Crystal record: CaRhZn (Imma)

CaRhZn was built from CaRuZn (Imma) by replacing Ru by Rh.

Method
The geometry is from r2SCAN (500 eV cutoff) under symmetry constraints. Values from the hybrid HSE06 follow a separate relaxation.

Computing times, on virtual CPUs of a shared Intel Xeon server
Method | k-points | One run
r2SCAN | 10×10×10 | 2.3 min on 1 CPU
r2SCAN+SOC | 10×10×10 | 2.1 min on 2 CPUs
HSE06 | 8×8×8 | 85 s on 8 CPUs
PBEsol+DMFT (w2dynamics) | 8×8×8 | not given
One run is the wall time to compute the 6-atom cell from scratch, at fixed geometry with those k-points, plus any analysis of its bands, orbitals and charges, which differs between methods. DMFT's k-points and times are for primitive cells, which can have fewer atoms, and one run covers its bands and all the iterations of its loop.

The plasma energy is the unscreened one, from the bands' slopes on the Fermi surface, which was sampled on a fine grid of its own, and not on the k-mesh. It is not the plasmon's energy, which is shifted by transitions between bands. Among metals that have been measured, Drude fits to optical data mostly come within 10% of such values for simple and noble metals. They are up to about 40% lower for transition metals and their compounds, and lower still for strongly correlated ones. The mean over directions is a root mean square. The resistivity is only the part that phonons cause in a perfect, ordered crystal, by the Boltzmann equation with harmonic phonons and no thermal expansion. In tests, half of 74 compounds measured 1.1 to 2 times r2SCAN's value, or 1.2 to 2.1 times PBEsol's, in part from their defects. A quarter measured more, carbides often several times as much, and a few about a third less than was computed. The mean over directions is the inverse of the mean conductivity, and is near a polycrystal's value. HSE06 tends to make a metal's bands too wide and its moments too large, so a GGA is often nearer to measurement.

Structure
The crystal is orthorhombic (Imma). Its primitive cell in POSCAR format:
CaRhZn
1.0
-2.8359 2.6322 3.5999
2.8359 -2.6322 3.5999
2.8359 2.6322 -3.5999
Ca Zn Rh
2 2 2
Direct
0.3659 0.6159 0.75
0.6341 0.3841 0.25
0.5 0 0.5
0 0 0
0 0.5 0
0 0 0.5

Properties
Formation energy (eV/atom): r2SCAN gives −0.509, HSE06 gives −0.533
Volume per atom (Å³): r2SCAN gives 17.91, HSE06 gives 18.28
Resistivity from phonons at 300 K (mean over directions), in μΩ cm: r2SCAN gives 25.9
Drude plasma energy (mean over directions), in eV: r2SCAN gives 3.86

It has no band gap in r2SCAN. It has none in HSE06 either. Dynamical mean-field theory (PBEsol+DMFT in w2dynamics; U = 4.5 eV and J = 0.67 eV on Rh d) describes the paramagnet at 600 K. Such results depend on U and J. The paramagnet is a Fermi liquid. It has a mass enhancement of 1.1 and no large unscreened d moment.

Stability
At 0 K, r2SCAN finds no imaginary vibration in a supercell of 48 atoms.